Relaxed structures: CdZnTe2

The amount of Al in CdZnTe2 was varied, by putting it in place of one Cd atom in cells of 28 and 16 atoms. In each cell the atoms and the lattice relaxed.

Al substituting for Cd in CdZnTe2 (R3m), 14.3% Al, relaxed in PBEsol (GPAW):
{"group": "R3", "cell": {"a": 11.706, "c": 21.781}, "sites": [["Al", "3a", 0, 0, 0.9995], ["Cd", "9b", 0.0516, 0.2385, 0.6634], ["Cd", "9b", 0.1403, 0.7129, 0.9983], ["Te", "3a", 0, 0, 0.3796], ["Te", "3a", 0, 0, 0.8761], ["Te", "9b", 0.0449, 0.2278, 0.0449], ["Te", "9b", 0.0452, 0.2373, 0.5356], ["Te", "9b", 0.1423, 0.7143, 0.8703], ["Te", "9b", 0.1469, 0.7177, 0.3816], ["Zn", "3a", 0, 0, 0.5003], ["Zn", "9b", 0.0469, 0.2351, 0.1681], ["Zn", "9b", 0.1428, 0.7158, 0.5026]]}

Al substituting for Cd in CdZnTe2 (R3m), 25% Al, relaxed in PBEsol (GPAW):
{"group": "R3m", "cell": {"a": 8.824, "c": 21.895}, "sites": [["Al", "3a", 0, 0, 0.9985], ["Cd", "9b", 0.0025, 0.5012, 0.9972], ["Te", "3a", 0, 0, 0.3813], ["Te", "3a", 0, 0, 0.8731], ["Te", "9b", 0.1671, 0.3342, 0.2035], ["Te", "9b", 0.1714, 0.3429, 0.7129], ["Zn", "3a", 0, 0, 0.5013], ["Zn", "9b", 0.168, 0.3359, 0.835]]}
